Relaxed structures: Ba2ZrTiO6

In Ba2ZrTiO6, a fraction x of the Ba atoms was replaced by Sr. Every composition used one cell of 10 atoms with 2 of these sites, and the atoms and the lattice relaxed.

BaSrZrTiO6 (Pmmm), unstable to distortion according to a learned potential, relaxed in LDA (Quantum ESPRESSO):
{"group": "Pmmm", "cell": {"a": 4.036, "b": 5.66, "c": 5.667}, "sites": [["Ba", "1d", 0.5, 0, 0.5], ["O", "1b", 0.5, 0, 0], ["O", "1h", 0.5, 0.5, 0.5], ["O", "4u", 0, 0.2454, 0.2384], ["Sr", "1f", 0.5, 0.5, 0], ["Ti", "1a", 0, 0, 0], ["Zr", "1g", 0, 0.5, 0.5]]}

Sr2ZrTiO6 (P4/mmm), unstable to distortion according to a learned potential, relaxed in LDA (Quantum ESPRESSO):
{"group": "P4/mmm", "cell": {"a": 5.612, "c": 4.003}, "sites": [["O", "1b", 0, 0, 0.5], ["O", "1d", 0.5, 0.5, 0.5], ["O", "4j", 0.2419, 0.2419, 0], ["Sr", "2e", 0, 0.5, 0.5], ["Ti", "1a", 0, 0, 0], ["Zr", "1c", 0.5, 0.5, 0]]}
